Relaxed structures: CaCuNiP2

In CaCuNiP2, every Ca atom was replaced by Sr or Y. Each began in the structure of CaCuNiP2, and the atoms and the lattice relaxed within its symmetry.

CaCuNiP2 (I-4m2), relaxed in r2SCAN (our DFT code):
{"group": "I-4m2", "cell": {"a": 3.927, "c": 9.484}, "sites": [["Ca", "2a", 0, 0, 0], ["Cu", "2c", 0, 0.5, 0.25], ["Ni", "2d", 0, 0.5, 0.75], ["P", "4e", 0, 0, 0.3797]]}

CaCuNiP2 (I-4m2), relaxed in optB88-vdW (VASP):
{"group": "I-4m2", "cell": {"a": 3.961, "c": 9.575}, "sites": [["Ca", "2a", 0, 0, 0], ["Cu", "2c", 0, 0.5, 0.25], ["Ni", "2d", 0, 0.5, 0.75], ["P", "4e", 0, 0, 0.3801]]}

CaCuNiP2 (I-4m2), relaxed in rMS-RPBEl (VASP):
{"group": "I-4m2", "cell": {"a": 3.955, "c": 9.506}, "sites": [["Ca", "2a", 0, 0, 0], ["Cu", "2c", 0, 0.5, 0.25], ["Ni", "2d", 0, 0.5, 0.75], ["P", "4e", 0, 0, 0.3794]]}

CaCuNiP2 (I-4m2), relaxed in rSCAN (GPAW):
{"group": "I-4m2", "cell": {"a": 3.928, "c": 9.483}, "sites": [["Ca", "2a", 0, 0, 0], ["Cu", "2c", 0, 0.5, 0.25], ["Ni", "2d", 0, 0.5, 0.75], ["P", "4e", 0, 0, 0.3799]]}

CaCuNiP2 (I-4m2), relaxed in HSE06 (our DFT code):
{"group": "I-4m2", "cell": {"a": 3.937, "c": 9.473}, "sites": [["Ca", "2a", 0, 0, 0], ["Cu", "2c", 0, 0.5, 0.25], ["Ni", "2d", 0, 0.5, 0.75], ["P", "4e", 0, 0, 0.3816]]}

CaCuNiP2 (I-4m2), relaxed in HSE12s+SOC (our DFT code):
{"group": "I-4m2", "cell": {"a": 3.939, "c": 9.463}, "sites": [["Ca", "2a", 0, 0, 0], ["Cu", "2c", 0, 0.5, 0.25], ["Ni", "2d", 0, 0.5, 0.75], ["P", "4e", 0, 0, 0.3821]]}

CaCuNiP2 (I-4m2), relaxed in BLYP (SIESTA):
{"group": "I-4m2", "cell": {"a": 4.034, "c": 9.746}, "sites": [["Ca", "2a", 0, 0, 0], ["Cu", "2c", 0, 0.5, 0.25], ["Ni", "2d", 0, 0.5, 0.75], ["P", "4e", 0, 0, 0.3783]]}

SrCuNiP2 (I-4m2), relaxed in optB88-vdW (VASP):
{"group": "I-4m2", "cell": {"a": 4.076, "c": 9.782}, "sites": [["Cu", "2c", 0, 0.5, 0.25], ["Ni", "2d", 0, 0.5, 0.75], ["P", "4e", 0, 0, 0.3742], ["Sr", "2a", 0, 0, 0]]}

SrCuNiP2 (I-4m2), relaxed in rMS-RPBEl (VASP):
{"group": "I-4m2", "cell": {"a": 4.056, "c": 9.728}, "sites": [["Cu", "2c", 0, 0.5, 0.25], ["Ni", "2d", 0, 0.5, 0.75], ["P", "4e", 0, 0, 0.3738], ["Sr", "2a", 0, 0, 0]]}

SrCuNiP2 (I-4m2), relaxed in rSCAN (GPAW):
{"group": "I-4m2", "cell": {"a": 4.045, "c": 9.672}, "sites": [["Cu", "2c", 0, 0.5, 0.25], ["Ni", "2d", 0, 0.5, 0.75], ["P", "4e", 0, 0, 0.3742], ["Sr", "2a", 0, 0, 0]]}

SrCuNiP2 (I-4m2), relaxed in HSE12s+SOC (our DFT code):
{"group": "I-4m2", "cell": {"a": 4.065, "c": 9.52}, "sites": [["Cu", "2c", 0, 0.5, 0.25], ["Ni", "2d", 0, 0.5, 0.75], ["P", "4e", 0, 0, 0.3791], ["Sr", "2a", 0, 0, 0]]}

YCuNiP2 (I-4m2), relaxed in PBEsol (our DFT code):
{"group": "I-4m2", "cell": {"a": 3.823, "c": 9.72}, "sites": [["Cu", "2c", 0, 0.5, 0.25], ["Ni", "2d", 0, 0.5, 0.75], ["P", "4e", 0, 0, 0.3795], ["Y", "2a", 0, 0, 0]]}

YCuNiP2 (I-4m2), relaxed in optB88-vdW (VASP):
{"group": "I-4m2", "cell": {"a": 3.853, "c": 10.116}, "sites": [["Cu", "2c", 0, 0.5, 0.25], ["Ni", "2d", 0, 0.5, 0.75], ["P", "4e", 0, 0, 0.378], ["Y", "2a", 0, 0, 0]]}

YCuNiP2 (I-4m2), relaxed in rMS-RPBEl (VASP):
{"group": "I-4m2", "cell": {"a": 3.876, "c": 9.71}, "sites": [["Cu", "2c", 0, 0.5, 0.25], ["Ni", "2d", 0, 0.5, 0.75], ["P", "4e", 0, 0, 0.3791], ["Y", "2a", 0, 0, 0]]}

YCuNiP2 (I-4m2), relaxed in rSCAN (GPAW):
{"group": "I-4m2", "cell": {"a": 3.864, "c": 9.706}, "sites": [["Cu", "2c", 0, 0.5, 0.25], ["Ni", "2d", 0, 0.5, 0.75], ["P", "4e", 0, 0, 0.3795], ["Y", "2a", 0, 0, 0]]}

YCuNiP2 (I-4m2), relaxed in HSE06 (our DFT code):
{"group": "I-4m2", "cell": {"a": 3.916, "c": 9.43}, "sites": [["Cu", "2c", 0, 0.5, 0.25], ["Ni", "2d", 0, 0.5, 0.75], ["P", "4e", 0, 0, 0.3806], ["Y", "2a", 0, 0, 0]]}

YCuNiP2 (I-4m2), relaxed in HSE12s+SOC (our DFT code):
{"group": "I-4m2", "cell": {"a": 3.914, "c": 9.425}, "sites": [["Cu", "2c", 0, 0.5, 0.25], ["Ni", "2d", 0, 0.5, 0.75], ["P", "4e", 0, 0, 0.381], ["Y", "2a", 0, 0, 0]]}

YCuNiP2 (I-4m2), relaxed in BLYP (SIESTA):
{"group": "I-4m2", "cell": {"a": 3.899, "c": 10.517}, "sites": [["Cu", "2c", 0, 0.5, 0.25], ["Ni", "2d", 0, 0.5, 0.75], ["P", "4e", 0, 0, 0.3744], ["Y", "2a", 0, 0, 0]]}

YCuNiP2 (I-4m2), held on the lattice of CaCuNiP2, relaxed in r2SCAN (our DFT code):
{"group": "I-4m2", "cell": {"a": 3.927, "c": 9.485}, "sites": [["Cu", "2c", 0, 0.5, 0.25], ["Ni", "2d", 0, 0.5, 0.75], ["P", "4e", 0, 0, 0.3783], ["Y", "2a", 0, 0, 0]]}

YCuNiP2 (I-4m2), held on the lattice of CaCuNiP2, relaxed in PBEsol (our DFT code):
{"group": "I-4m2", "cell": {"a": 3.895, "c": 9.429}, "sites": [["Cu", "2c", 0, 0.5, 0.25], ["Ni", "2d", 0, 0.5, 0.75], ["P", "4e", 0, 0, 0.3785], ["Y", "2a", 0, 0, 0]]}

YCuNiP2 (I-4m2), held on the lattice of CaCuNiP2, relaxed in optB88-vdW (VASP):
{"group": "I-4m2", "cell": {"a": 3.961, "c": 9.574}, "sites": [["Cu", "2c", 0, 0.5, 0.25], ["Ni", "2d", 0, 0.5, 0.75], ["P", "4e", 0, 0, 0.3785], ["Y", "2a", 0, 0, 0]]}

YCuNiP2 (I-4m2), held on the lattice of CaCuNiP2, relaxed in rMS-RPBEl (VASP):
{"group": "I-4m2", "cell": {"a": 3.955, "c": 9.507}, "sites": [["Cu", "2c", 0, 0.5, 0.25], ["Ni", "2d", 0, 0.5, 0.75], ["P", "4e", 0, 0, 0.3781], ["Y", "2a", 0, 0, 0]]}

YCuNiP2 (I-4m2), held on the lattice of CaCuNiP2, relaxed in rSCAN (GPAW):
{"group": "I-4m2", "cell": {"a": 3.928, "c": 9.483}, "sites": [["Cu", "2c", 0, 0.5, 0.25], ["Ni", "2d", 0, 0.5, 0.75], ["P", "4e", 0, 0, 0.3786], ["Y", "2a", 0, 0, 0]]}

YCuNiP2 (I-4m2), held on the lattice of CaCuNiP2, relaxed in HSE06 (our DFT code):
{"group": "I-4m2", "cell": {"a": 3.937, "c": 9.475}, "sites": [["Cu", "2c", 0, 0.5, 0.25], ["Ni", "2d", 0, 0.5, 0.75], ["P", "4e", 0, 0, 0.3804], ["Y", "2a", 0, 0, 0]]}

YCuNiP2 (I-4m2), held on the lattice of CaCuNiP2, relaxed in HSE12s+SOC (our DFT code):
{"group": "I-4m2", "cell": {"a": 3.939, "c": 9.463}, "sites": [["Cu", "2c", 0, 0.5, 0.25], ["Ni", "2d", 0, 0.5, 0.75], ["P", "4e", 0, 0, 0.3808], ["Y", "2a", 0, 0, 0]]}

YCuNiP2 (I-4m2), held on the lattice of CaCuNiP2, relaxed in BLYP (SIESTA):
{"group": "I-4m2", "cell": {"a": 4.034, "c": 9.746}, "sites": [["Cu", "2c", 0, 0.5, 0.25], ["Ni", "2d", 0, 0.5, 0.75], ["P", "4e", 0, 0, 0.3763], ["Y", "2a", 0, 0, 0]]}
